Relaxed structures: Sc2InAl2N5

In Sc2InAl2N5 at 6 GPa, every Al atom was replaced by B or Ga. Each began in the structure of Sc2InAl2N5, and the atoms and the lattice relaxed at 6 GPa within its symmetry.

Sc2InB2N5 (Immm), at 6 GPa, relaxed in PBEsol (VASP):
{"group": "Immm", "cell": {"a": 2.85, "b": 4.454, "c": 14.995}, "sites": [["B", "4i", 0, 0, 0.3808], ["In", "2a", 0, 0, 0], ["N", "2d", 0, 0.5, 0], ["N", "4j", 0, 0.5, 0.1775], ["N", "4j", 0, 0.5, 0.392], ["Sc", "4i", 0, 0, 0.1977]]}

Sc2InGa2N5 (Immm), at 6 GPa, relaxed in PBEsol (VASP):
{"group": "Immm", "cell": {"a": 3.112, "b": 4.429, "c": 15.355}, "sites": [["Ga", "4i", 0, 0, 0.3971], ["In", "2a", 0, 0, 0], ["N", "2d", 0, 0.5, 0], ["N", "4j", 0, 0.5, 0.1964], ["N", "4j", 0, 0.5, 0.3958], ["Sc", "4i", 0, 0, 0.199]]}
